Relaxed structures: Co4GeSi3

Shear strain was applied to Co4GeSi3 between [0001] and [11-20]. The strain is the decrease of the right angle between them, in hundredths of a radian. Indices refer to the conventional cell of the ordered crystal (R3). On the cubic axes of the simpler crystal in which Si and Ge aren't told apart, [0001] is of the type <111> and [11-20] is of the type <110>. Only the atoms relaxed in the strained cells.

Co4GeSi3 (R3), +1.2% shear strain between [0001] and [11-20], relaxed in PBEsol (VASP):
8
Lattice="2.5894 3.1433 -1.8059 2.5706 0.0154 3.6117 2.5519 -3.1124 -1.8059" pbc="T T T"
Co 4.238 -0.654 -2.196
Si 3.46 1.602 -1.569
Si 3.437 -2.128 -0.587
Co 2.715 0.015 0.002
Ge 5.061 0.032 -0.001
Co 4.257 2.268 0.508
Co 4.23 -1.539 1.686
Si 3.45 0.589 2.158

Co4GeSi3 (R3), +2.4% shear strain between [0001] and [11-20], relaxed in PBEsol (VASP):
8
Lattice="2.6082 3.1587 -1.8059 2.5706 0.0308 3.6117 2.5331 -3.097 -1.8059" pbc="T T T"
Co 4.234 -0.629 -2.196
Si 3.47 1.622 -1.569
Si 3.425 -2.106 -0.588
Co 2.715 0.029 0.004
Ge 5.061 0.064 -0.001
Co 4.272 2.294 0.506
Co 4.218 -1.515 1.685
Si 3.452 0.61 2.16

Co4GeSi3 (R3), +3.6% shear strain between [0001] and [11-20], relaxed in PBEsol (VASP):
8
Lattice="2.6269 3.1741 -1.8059 2.5706 0.0463 3.6117 2.5143 -3.0816 -1.8059" pbc="T T T"
Co 4.23 -0.603 -2.196
Si 3.48 1.641 -1.57
Si 3.414 -2.084 -0.589
Co 2.715 0.044 0.006
Ge 5.061 0.096 -0.002
Co 4.287 2.321 0.505
Co 4.207 -1.491 1.684
Si 3.454 0.632 2.162
